Tetragonal RuVSi4 from first principles

RuVSi4 was derived from RuCoSi4 (P4/mmm; itself made from CoSi2 by substitution) by replacing Co by V.

Method
The DFT code relaxed the cell in PBEsol, with the DFT code's soft PAW datasets, plane waves to 420 eV, Gaussian smearing of 0.1 eV. A copy was also relaxed with the machine-learned potential SevenNet-0 and r2SCAN.

Computing times, on virtual CPUs of a shared Intel Xeon (Granite Rapids) server
Method | k-points | One run
PBEsol | 10×10×7 | 34 s on 1 CPU
r2SCAN | 10×10×7 | 24 s on 1 CPU
SevenNet-0 | n/a | under 1 s on 1 CPU
One run is the wall time to compute the 6-atom cell from scratch, at fixed geometry with those k-points, plus any analysis of its bands, orbitals and charges, which differs between methods.

The cell's proportions changed by 29% as it relaxed. A machine-learned potential finds that this structure, once disturbed, distorts and gains at least 34 meV per atom. The density of states is a broadened average over interpolated bands, and can be 20% or more from the value at the Fermi level itself.

Structure
The crystal is tetragonal (P4/mmm). Its primitive cell in POSCAR format:
RuVSi4
1.0
3.4964 0 0
0 3.4964 0
0 0 7.0797
Si V Ru
4 1 1
Direct
0 0.5 0.7522
0 0.5 0.2478
0.5 0 0.2478
0.5 0 0.7522
0.5 0.5 0.5
0 0 0

Stability
At 0 K, PBEsol finds no imaginary vibration at the zone centre, though SevenNet-0 finds it unstable, with imaginary vibration in a supercell of 24 atoms (down to 84i cm⁻¹).

Properties
Formation energy (eV/atom): PBEsol gives −0.318, SevenNet-0 gives −0.315, r2SCAN gives −0.261
Volume per atom (Å³): PBEsol gives 14.42, SevenNet-0 gives 14.84, r2SCAN gives 14.56
Bulk modulus (GPa): SevenNet-0 gives 144
Density of states at E_F (states/eV per atom): PBEsol gives 0.48, r2SCAN gives 0.45
Highest phonon at Γ (cm⁻¹): PBEsol gives 424, SevenNet-0 gives 370

It has no band gap in PBEsol, and the states at the Fermi level are mainly V d and Ru d.